Relaxed structures: Co2PtNi8

Films of Co2PtNi8 with (001) faces were cut to different thicknesses. Each has the bulk's composition, and bare surfaces. Indices refer to the conventional cell of the ordered crystal (C2/m). The in-plane lattice was held at the bulk's, and all atoms relaxed.

The (001) surface of Co2PtNi8 (C2/m), 5.4 Å film, spin-polarized, relaxed in r2SCAN:
11
Lattice="6.6435 0.0103 0 -0.9327 3.3842 0 0 0 17.9403" pbc="T T F"
Ni 1.898 0.523 6.573
Co 4.25 1.171 7.149
Ni -0.041 1.809 7.454
Ni 2.428 2.49 7.862
Ni 4.73 3.124 8.417
Pt 1.407 0.388 8.97
Ni 3.794 1.046 9.523
Ni 6.096 1.68 10.078
Ni 1.922 2.35 10.487
Co 4.274 2.999 10.792
Ni 0.915 0.252 11.367

The (001) surface of Co2PtNi8 (C2/m), 5.4 Å film, spin-polarized, relaxed in PBEsol:
11
Lattice="6.5918 0 0 -0.9306 3.3768 0 0 0 17.9403" pbc="T T F"
Ni 1.885 0.519 6.6
Co 4.198 1.157 7.166
Ni -0.063 1.799 7.46
Ni 2.411 2.481 7.881
Ni 4.686 3.108 8.41
Pt 1.395 0.384 8.97
Ni 3.765 1.038 9.531
Ni 6.04 1.665 10.059
Ni 1.923 2.346 10.48
Co 4.254 2.989 10.774
Ni 0.905 0.25 11.34

The (001) surface of Co2PtNi8 (C2/m), 16.1 Å film, spin-polarized, relaxed in r2SCAN:
33
Lattice="6.6435 0.0103 0 -0.9327 3.3842 0 0 0 28.6797" pbc="T T F"
Ni 1.936 0.534 6.544
Co 4.289 1.182 7.113
Ni -0.026 1.813 7.426
Ni 2.455 2.497 7.852
Ni 4.748 3.129 8.417
Pt 1.424 0.392 8.919
Ni 3.837 1.057 9.465
Ni 6.134 1.69 9.976
Ni 1.96 2.361 10.455
Co 4.296 3.005 10.927
Ni 0.924 0.255 11.419
Ni 3.327 0.917 11.863
Co 5.664 1.561 12.35
Ni 1.345 2.191 12.82
Ni 3.829 2.876 13.309
Ni 0.406 0.112 13.847
Pt 2.813 0.775 14.34
Ni 5.22 1.439 14.832
Ni 0.865 2.059 15.37
Ni 3.349 2.744 15.86
Co 5.673 3.384 16.33
Ni 2.3 0.634 16.817
Ni 4.703 1.296 17.261
Co 0.398 1.93 17.753
Ni 2.734 2.574 18.225
Ni 5.204 3.255 18.704
Ni 1.79 0.493 19.215
Pt 4.203 1.158 19.761
Ni -0.054 1.806 20.263
Ni 2.239 2.438 20.827
Ni 4.72 3.121 21.254
Co 1.338 0.369 21.566
Ni 3.69 1.017 22.136

The (001) surface of Co2PtNi8 (C2/m), 16.1 Å film, spin-polarized, relaxed in PBEsol:
33
Lattice="6.5918 0 0 -0.9306 3.3768 0 0 0 28.6797" pbc="T T F"
Ni 1.901 0.524 6.597
Co 4.204 1.158 7.156
Ni -0.071 1.797 7.458
Ni 2.402 2.479 7.891
Ni 4.671 3.104 8.439
Pt 1.381 0.381 8.962
Ni 3.777 1.041 9.48
Ni 6.05 1.667 10.004
Ni 1.914 2.344 10.473
Co 4.233 2.983 10.942
Ni 0.893 0.246 11.435
Ni 3.292 0.907 11.868
Co 5.61 1.546 12.364
Ni 1.326 2.182 12.837
Ni 3.789 2.861 13.308
Ni 0.397 0.109 13.856
Pt 2.79 0.769 14.34
Ni 5.183 1.428 14.824
Ni 0.861 2.054 15.372
Ni 3.324 2.733 15.842
Co 5.631 3.369 16.315
Ni 2.289 0.631 16.811
Ni 4.687 1.292 17.244
Co 0.417 1.932 17.738
Ni 2.736 2.571 18.206
Ni 5.191 3.247 18.676
Ni 1.803 0.497 19.2
Pt 4.199 1.157 19.718
Ni -0.021 1.811 20.241
Ni 2.248 2.436 20.788
Ni 4.721 3.118 21.221
Co 1.377 0.379 21.523
Ni 3.679 1.014 22.083
